Relaxed structures: GeSiO4

In GeSiO4, every Si atom was replaced by Ti or Sn. Each began in the structure of GeSiO4, and the atoms and the lattice relaxed within its symmetry.

GeSiO4 (P2/c), relaxed in LDA (Quantum ESPRESSO):
{"group": "P2/c", "cell": {"a": 4.175, "b": 5.154, "c": 4.602, "beta": 91.28}, "sites": [["Ge", "2f", 0.5, 0.3369, 0.25], ["O", "4g", 0.2228, 0.1074, 0.4298], ["O", "4g", 0.2585, 0.3779, 0.91], ["Si", "2e", 0, 0.1494, 0.75]]}

GeTiO4 (P2/c), relaxed in LDA (Quantum ESPRESSO):
{"group": "P2/c", "cell": {"a": 4.409, "b": 5.361, "c": 4.813, "beta": 90.99}, "sites": [["Ge", "2f", 0.5, 0.3446, 0.25], ["O", "4g", 0.235, 0.1193, 0.0854], ["O", "4g", 0.2738, 0.3861, 0.5748], ["Ti", "2e", 0, 0.1627, 0.75]]}

GeSnO4 (P2/c), relaxed in LDA (Quantum ESPRESSO):
{"group": "P2/c", "cell": {"a": 4.531, "b": 5.481, "c": 4.969, "beta": 92.61}, "sites": [["Ge", "2f", 0.5, 0.3453, 0.25], ["O", "4g", 0.2439, 0.1176, 0.0963], ["O", "4g", 0.28, 0.4019, 0.5616], ["Sn", "2e", 0, 0.1769, 0.75]]}

GeTiO4 (P2/c), held on the lattice of GeSiO4, relaxed in r2SCAN (VASP):
{"group": "P2/c", "cell": {"a": 4.201, "b": 5.183, "c": 4.625, "beta": 91.25}, "sites": [["Ge", "2f", 0.5, 0.3419, 0.25], ["O", "4g", 0.247, 0.1141, 0.4197], ["O", "4g", 0.2645, 0.3965, 0.9254], ["Ti", "2e", 0, 0.1616, 0.75]]}

GeTiO4 (P2/c), held on the lattice of GeSiO4, relaxed in PBEsol (VASP):
{"group": "P2/c", "cell": {"a": 4.212, "b": 5.197, "c": 4.637, "beta": 91.31}, "sites": [["Ge", "2f", 0.5, 0.3414, 0.25], ["O", "4g", 0.2469, 0.1135, 0.4211], ["O", "4g", 0.2636, 0.396, 0.9248], ["Ti", "2e", 0, 0.1604, 0.75]]}

GeTiO4 (P2/c), held on the lattice of GeSiO4, relaxed in LDA (Quantum ESPRESSO):
{"group": "P2/c", "cell": {"a": 4.175, "b": 5.154, "c": 4.602, "beta": 91.28}, "sites": [["Ge", "2f", 0.5, 0.3417, 0.25], ["O", "4g", 0.248, 0.1129, 0.4215], ["O", "4g", 0.2628, 0.3966, 0.9251], ["Ti", "2e", 0, 0.1601, 0.75]]}
